Relaxed structures: BiSi2NbO8

Films of BiSi2NbO8 with (100) faces were cut to different thicknesses. Each has the bulk's composition, and bare surfaces. The in-plane lattice was held at the bulk's, and all atoms relaxed.

The (100) surface of BiSi2NbO8 (I-4m2), 3.4 Å film, relaxed in PBE (Quantum ESPRESSO):
12
Lattice="6.8818 0 0 0 6.0129 0 0 0 15.7018" pbc="T T F"
O 3.441 4.848 6.638
O 0 5.459 6.553
Si 3.441 0.05 7.851
Bi 0 1.181 7.851
O 2.275 1.169 7.851
O 4.606 1.169 7.851
Nb 3.441 3.389 7.851
O 1.405 3.529 7.851
O 5.477 3.529 7.851
Si 0 4.454 7.851
O 3.441 4.848 9.064
O 0 5.459 9.149

The (100) surface of BiSi2NbO8 (I-4m2), 6.9 Å film, relaxed in PBE (Quantum ESPRESSO):
24
Lattice="6.8818 0 0 0 6.0129 0 0 0 19.1414" pbc="T T F"
O 0 5.419 6.621
O 3.441 4.672 6.794
Bi 0 1.398 7.611
O 2.295 1.184 7.724
O 4.586 1.184 7.724
Si 3.441 5.999 7.813
Si 0 4.466 7.911
O 1.361 3.528 8.028
O 5.521 3.528 8.028
Nb 3.441 3.133 8.054
O 3.441 4.966 9.131
O 0 5.619 9.182
O 0 1.959 10.011
O 3.441 2.613 9.96
Nb 0 0.126 11.087
O 2.08 0.522 11.113
O 4.802 0.522 11.113
Si 3.441 1.46 11.23
Si 0 2.992 11.328
O 1.145 4.19 11.417
O 5.736 4.19 11.417
Bi 3.441 4.405 11.53
O 0 1.666 12.348
O 3.441 2.412 12.52

The (100) surface of BiSi2NbO8 (I-4m2), 10.3 Å film, relaxed in PBE (Quantum ESPRESSO):
36
Lattice="6.8818 0 0 0 6.0129 0 0 0 22.581" pbc="T T F"
O 3.441 4.588 6.686
O 0 5.37 6.727
O 2.302 1.19 7.537
O 4.58 1.19 7.537
Si 3.441 5.994 7.625
Bi 0 1.332 7.743
Nb 3.441 3.103 8.002
Si 0 4.427 8.026
O 1.376 3.492 8.108
O 5.506 3.492 8.108
O 3.441 5.053 8.987
O 0 5.567 9.291
O 3.441 2.529 9.935
O 0 1.86 10.118
Nb 0 0.055 11.29
O 2.111 0.599 11.29
O 4.771 0.599 11.29
Si 3.441 1.569 11.29
Si 0 3.028 11.29
O 1.162 4.192 11.29
O 5.72 4.192 11.29
Bi 3.441 4.646 11.29
O 0 1.86 12.463
O 3.441 2.529 12.646
O 0 5.567 13.29
O 3.441 5.053 13.594
O 1.376 3.492 14.473
O 5.506 3.492 14.473
Nb 3.441 3.103 14.579
Si 0 4.427 14.554
Bi 0 1.332 14.838
O 2.302 1.19 15.044
O 4.58 1.19 15.044
Si 3.441 5.994 14.956
O 3.441 4.588 15.895
O 0 5.37 15.854
